Relaxed structures: Sn

A uniaxial stress strained pure Sn along [111]. Positive strain is tensile. The atoms and the rest of the lattice relaxed, so that the only stress is the imposed one.

Sn (Fm-3m), -2.4% uniaxial strain along [111], relaxed in PBEsol (VASP) (doubtful: the k-mesh, or the interpolation on it, may be too coarse):
{"group": "R-3m", "cell": {"a": 3.393, "c": 8.011}, "sites": [["Sn", "3a", 0, 0, 0]]}

Sn (Fm-3m), -1.2% uniaxial strain along [111], relaxed in PBEsol (VASP) (doubtful: the k-mesh, or the interpolation on it, may be too coarse):
{"group": "R-3m", "cell": {"a": 3.375, "c": 8.109}, "sites": [["Sn", "3a", 0, 0, 0]]}

Sn (Fm-3m), +1.2% uniaxial strain along [111], relaxed in PBEsol (VASP) (doubtful: the k-mesh, or the interpolation on it, may be too coarse):
{"group": "R-3m", "cell": {"a": 3.324, "c": 8.306}, "sites": [["Sn", "3a", 0, 0, 0]]}

Sn (Fm-3m), +2.4% uniaxial strain along [111], relaxed in PBEsol (VASP) (doubtful: the k-mesh, or the interpolation on it, may be too coarse):
{"group": "R-3m", "cell": {"a": 3.309, "c": 8.405}, "sites": [["Sn", "3a", 0, 0, 0]]}

Sn (Fm-3m), +2.4% uniaxial strain along [111], other dimensions held, relaxed in PBEsol (VASP):
{"group": "R-3m", "cell": {"a": 3.351, "c": 8.405}, "sites": [["Sn", "3a", 0, 0, 0]]}
